Relaxed structures: MoW2GeSi5

In MoW2GeSi5, every W atom was replaced by Ti, Nb or Ta. Each began in the structure of MoW2GeSi5, and the atoms and the lattice relaxed within its symmetry.

Ti2MoGeSi5 (Cm), held on the lattice of MoW2GeSi5, relaxed in PBEsol (VASP):
{"group": "Cm", "cell": {"a": 8.513, "b": 3.217, "c": 9.658, "beta": 112.23}, "sites": [["Ge", "2a", 0.1677, 0.5, 0.2219], ["Mo", "2a", 0.4979, 0.5, 0.9954], ["Si", "2a", 0.1653, 0.5, 0.8882], ["Si", "2a", 0.167, 0.5, 0.5547], ["Si", "2a", 0.3321, 0, 0.7781], ["Si", "2a", 0.3336, 0, 0.104], ["Si", "2a", 0.3366, 0, 0.4545], ["Ti", "2a", 0.0005, 0, 0.6697], ["Ti", "2a", 0.4992, 0.5, 0.3335]]}
